Relaxed structures: BaSrF2Cl2

A uniaxial stress strained BaSrF2Cl2 along [001]. Positive strain is tensile. Indices refer to the conventional cell of the ordered crystal (Imma). On the tetragonal axes of the simpler crystal in which Ba and Sr aren't told apart, [001] is of the type <001>. The atoms and the rest of the lattice relaxed, so that the only stress is the imposed one.

BaSrF2Cl2 (Imma), relaxed in r2SCAN (VASP):
{"group": "Imma", "cell": {"a": 6.034, "b": 6.076, "c": 14.189}, "sites": [["Ba", "4e", 0, 0.25, 0.6457], ["Cl", "4e", 0, 0.25, 0.4241], ["Cl", "4e", 0, 0.25, 0.9286], ["F", "8g", 0.25, 0.0134, 0.25], ["Sr", "4e", 0, 0.25, 0.1533]]}

BaSrF2Cl2 (Imma), -0.75% uniaxial strain along [001], relaxed in r2SCAN (VASP):
{"group": "Imma", "cell": {"a": 6.05, "b": 6.092, "c": 14.082}, "sites": [["Ba", "4e", 0, 0.25, 0.6458], ["Cl", "4e", 0, 0.25, 0.4238], ["Cl", "4e", 0, 0.25, 0.9286], ["F", "8g", 0.25, 0.0134, 0.25], ["Sr", "4e", 0, 0.25, 0.1533]]}

BaSrF2Cl2 (Imma), -0.75% uniaxial strain along [001], relaxed in PBE (GPAW):
{"group": "Imma", "cell": {"a": 6.105, "b": 6.158, "c": 14.291}, "sites": [["Ba", "4e", 0, 0.25, 0.6444], ["Cl", "4e", 0, 0.25, 0.4243], ["Cl", "4e", 0, 0.25, 0.93], ["F", "8g", 0.25, 0.0131, 0.25], ["Sr", "4e", 0, 0.25, 0.1546]]}

BaSrF2Cl2 (Imma), +0.75% uniaxial strain along [001], relaxed in r2SCAN (VASP):
{"group": "Imma", "cell": {"a": 6.02, "b": 6.06, "c": 14.295}, "sites": [["Ba", "4e", 0, 0.25, 0.8544], ["Cl", "4e", 0, 0.25, 0.0756], ["Cl", "4e", 0, 0.25, 0.5714], ["F", "8g", 0.25, 0.0133, 0.25], ["Sr", "4e", 0, 0.25, 0.3466]]}

BaSrF2Cl2 (Imma), +0.75% uniaxial strain along [001], relaxed in PBE (GPAW):
{"group": "Imma", "cell": {"a": 6.075, "b": 6.125, "c": 14.507}, "sites": [["Ba", "4e", 0, 0.25, 0.8558], ["Cl", "4e", 0, 0.25, 0.0751], ["Cl", "4e", 0, 0.25, 0.5704], ["F", "8g", 0.25, 0.013, 0.25], ["Sr", "4e", 0, 0.25, 0.3451]]}

BaSrF2Cl2 (Imma), +1.5% uniaxial strain along [001], relaxed in r2SCAN (VASP):
{"group": "Imma", "cell": {"a": 6.005, "b": 6.044, "c": 14.402}, "sites": [["Ba", "4e", 0, 0.25, 0.6455], ["Cl", "4e", 0, 0.25, 0.4247], ["Cl", "4e", 0, 0.25, 0.9285], ["F", "8g", 0.25, 0.0132, 0.25], ["Sr", "4e", 0, 0.25, 0.1536]]}

BaSrF2Cl2 (Imma), +1.5% uniaxial strain along [001], relaxed in PBE (GPAW):
{"group": "Imma", "cell": {"a": 6.062, "b": 6.109, "c": 14.615}, "sites": [["Ba", "4e", 0, 0.25, 0.6442], ["Cl", "4e", 0, 0.25, 0.4252], ["Cl", "4e", 0, 0.25, 0.9293], ["F", "8g", 0.25, 0.013, 0.25], ["Sr", "4e", 0, 0.25, 0.1552]]}

BaSrF2Cl2 (Imma), +1.5% uniaxial strain along [001], other dimensions held, relaxed in r2SCAN (VASP):
{"group": "Imma", "cell": {"a": 6.034, "b": 6.076, "c": 14.402}, "sites": [["Ba", "4e", 0, 0.25, 0.6457], ["Cl", "4e", 0, 0.25, 0.4244], ["Cl", "4e", 0, 0.25, 0.9281], ["F", "8g", 0.25, 0.0132, 0.25], ["Sr", "4e", 0, 0.25, 0.1542]]}

BaSrF2Cl2 (Imma), +1.5% uniaxial strain along [001], other dimensions held, relaxed in PBE (GPAW):
{"group": "Imma", "cell": {"a": 6.092, "b": 6.142, "c": 14.615}, "sites": [["Ba", "4e", 0, 0.25, 0.6443], ["Cl", "4e", 0, 0.25, 0.4249], ["Cl", "4e", 0, 0.25, 0.9289], ["F", "8g", 0.25, 0.0131, 0.25], ["Sr", "4e", 0, 0.25, 0.1558]]}
